Relaxed structures: Ta3Nb5N8

The amount of Pb in Ta3Nb5N8 was varied, by putting it in place of one Nb atom (site 5 of 5) in cells of 32 and 16 atoms. In each cell the atoms and the lattice relaxed.

Pb substituting for Nb (site 5 of 5) in Ta3Nb5N8 (Pm), 10% Pb, relaxed in PBEsol:
32
Lattice="5.1627 5.5773 0.0018 5.1627 -5.5773 0.0018 -5.1648 0 -5.9705" pbc="T T T"
N 0.175 -4.055 -5.938
N -0.003 -1.377 -5.943
N -0.003 1.377 -5.943
N 0.175 4.055 -5.938
Ta -0.864 -2.786 -4.477
N -2.583 -1.397 -4.479
Ta 0.864 0 -4.472
Ta 6.037 0 -4.482
N -2.583 1.397 -4.479
Ta -0.864 2.786 -4.477
N 2.512 -1.486 -4.319
N 2.512 1.486 -4.319
Ta 1.676 -2.785 -2.981
N -0.015 -1.388 -2.996
N 5.152 -1.389 -3.02
Nb -1.723 0 -3.006
Nb 3.44 0 -2.957
N -0.015 1.388 -2.996
N 5.152 1.389 -3.02
Ta 1.676 2.785 -2.981
N 2.504 -4.085 -1.651
N 2.504 4.085 -1.651
Nb 4.302 -2.785 -1.491
N 2.58 -1.394 -1.488
Nb 0.872 0 -1.486
Nb 6.024 0 -1.49
N 2.58 1.394 -1.488
Nb 4.302 2.785 -1.491
Nb 6.904 -2.73 0.001
Nb 3.434 0 -0.001
Pb 8.617 0 -0.015
Nb 6.904 2.73 0.001

Pb substituting for Nb (site 5 of 5) in Ta3Nb5N8 (Pm), 20% Pb, relaxed in PBEsol:
16
Lattice="5.2055 0 0.0067 0 5.6085 0 0.0077 0 6.0583" pbc="T T T"
N 0.186 1.501 0.038
N 0.186 4.107 0.038
Ta 0.883 0 1.52
Ta 4.349 2.804 1.523
N 2.536 1.498 1.67
N 2.536 4.111 1.67
Nb 3.453 0 3.034
N 5.169 1.393 3.009
Ta 1.669 2.804 3.035
N 5.169 4.216 3.009
N 2.53 1.5 4.392
N 2.53 4.109 4.392
Nb 0.877 0 4.543
Nb 4.356 2.804 4.545
Pb 3.474 0 6.042
Nb 1.802 2.804 6.059
